Relaxed structures: CrNbTe4

Biaxial strain was applied to a sheet of CrNbTe4 in its plane. Positive strain is tensile. Only the atoms relaxed in the strained cells.

A sheet of CrNbTe4, spin-polarized, unstable to distortion according to a learned potential, relaxed in PBE (VASP):
6
Lattice="6.3491 0 0 0 3.6999 0 0 0 16.5645" pbc="T T F"
Te 4.303 0 6.489
Te 0.984 1.85 6.545
Cr 0 0 8.282
Nb 3.175 1.85 8.282
Te 5.365 1.85 10.02
Te 2.046 0 10.075

A sheet of CrNbTe4, +1% biaxial strain in its plane, spin-polarized, relaxed in PBE (VASP):
6
Lattice="6.4127 0 0 0 3.7369 0 0 0 16.5645" pbc="T T F"
Te 4.345 0 6.505
Te 0.996 1.868 6.562
Cr 0 0 8.282
Nb 3.206 1.868 8.282
Te 5.416 1.868 10.002
Te 2.068 0 10.059

A sheet of CrNbTe4, +2% biaxial strain in its plane, spin-polarized, relaxed in PBE (VASP):
6
Lattice="6.4762 0 0 0 3.7739 0 0 0 16.5645" pbc="T T F"
Te 4.386 0 6.521
Te 1.009 1.887 6.58
Cr 0 0 8.282
Nb 3.238 1.887 8.282
Te 2.09 0 10.044
Te 5.467 1.887 9.985

A sheet of CrNbTe4, +4% biaxial strain in its plane, spin-polarized, relaxed in PBE (VASP):
6
Lattice="6.6032 0 0 0 3.8479 0 0 0 16.5645" pbc="T T F"
Te 4.468 0 6.552
Te 1.037 1.924 6.615
Cr 0 0 8.282
Nb 3.302 1.924 8.282
Te 5.567 1.924 9.949
Te 2.135 0 10.012
